Relaxed structures: NbFeSb

One point defect at a time was put into NbFeSb: Fe vacancy; Sb-on-Fe antisite; Sb vacancy. The perfect cell has 24 atoms. Its lattice was held, and the atoms relaxed.

A neutral Sb-on-Fe antisite in NbFeSb (F-43m), 24-atom cell, relaxed in PBEsol (VASP):
{"group": "F-43m", "cell": {"a": 11.775}, "sites": [["Fe", "4d", 0.25, 0.25, 0.75], ["Fe", "24f", 0, 0, 0.2528], ["Nb", "16e", 0.1172, 0.1172, 0.3828], ["Nb", "16e", 0.1276, 0.1276, 0.8724], ["Sb", "4c", 0.25, 0.25, 0.25], ["Sb", "16e", 0.1133, 0.1133, 0.1133], ["Sb", "16e", 0.1262, 0.1262, 0.6262]]}

A neutral Sb vacancy in NbFeSb (F-43m), 24-atom cell, relaxed in PBEsol (VASP):
{"group": "F-43m", "cell": {"a": 11.775}, "sites": [["Fe", "16e", 0.1249, 0.1249, 0.3751], ["Fe", "16e", 0.1254, 0.1254, 0.8746], ["Nb", "4a", 0, 0, 0], ["Nb", "4b", 0, 0, 0.5], ["Nb", "24g", 0.002, 0.25, 0.25], ["Sb", "4d", 0.25, 0.25, 0.75], ["Sb", "24f", 0, 0, 0.2484]]}
